Computed properties of TaW2MoAs4 (Amm2)

This crystal was derived from TaW2MoP4 (Amm2; itself made from MoP by substitution) by replacing P by As.

Method
Structure relaxed by r2SCAN in our DFT code. Relaxed separately: the hybrid HSE06 (our DFT code).

Computing times, on virtual CPUs of a shared AMD EPYC server
Method | k-points | One run
r2SCAN (our DFT code) | 11×6×6 | 1.9 min on 1 CPU
OFR2 (VASP) | 11×6×6 | not given
r2SCAN+SOC (our DFT code) | 11×6×6 | 2.8 min on 2 CPUs
HSE06 (our DFT code) | 9×5×5 | 1.8 min on 4 CPUs
HSE12s (our DFT code) | 9×5×5 | 2 min on 4 CPUs
One run is the wall time to compute the 8-atom cell from scratch, at fixed geometry with those k-points, plus any analysis of its bands, orbitals and charges, which differs between methods.

The resistivity is only the part that phonons cause in a perfect, ordered crystal, by the Boltzmann equation with harmonic phonons and no thermal expansion. In tests, half of 74 compounds measured 1.1 to 2 times r2SCAN's value, or 1.2 to 2.1 times PBEsol's, in part from their defects. A quarter measured more, carbides often several times as much, and a few about a third less than was computed. Spin-orbit coupling is left out, and can matter with Ta or W: in tests with Ta, W, Re, Ir and Pt, leaving it out put the resistivity 4 to 36% low. The mean over directions is the inverse of the mean conductivity, and is near a polycrystal's value. HSE06 tends to make a metal's bands too wide and its moments too large, so a GGA is often nearer to measurement.

Structure
data_TaW2MoAs4
_symmetry_space_group_name_H-M 'Amm2'
_symmetry_Int_Tables_number 38
_cell_length_a 3.366
_cell_length_b 6.726
_cell_length_c 11.625
_cell_angle_alpha 90
_cell_angle_beta 90
_cell_angle_gamma 90
loop_
_atom_site_label
_atom_site_fract_x
_atom_site_fract_y
_atom_site_fract_z
As1 0.5 0.2462 0.4156
As2 0.5 0 0.6663
As3 0.5 0 0.169
Mo1 0 0 0.5009
Ta1 0 0 0.999
W1 0 0.253 0.2501

Properties
Property | Method and value
Formation energy (eV/atom) | r2SCAN gives −0.179, HSE06 gives −0.225
Volume per atom (Å³) | r2SCAN gives 16.45, HSE06 gives 16.18
Resistivity from phonons at 300 K (mean over directions), in μΩ cm | r2SCAN gives 26.0

It has no band gap in r2SCAN, and the states at the Fermi level are mainly W d and Mo d. It has none in HSE06 or HSE12s either. Local-orbital optB88-vdW in the program CP2K disagrees on the formation energy, giving −0.032 eV/atom.

Stability
At 0 K, r2SCAN finds no imaginary vibration in a supercell of 128 atoms.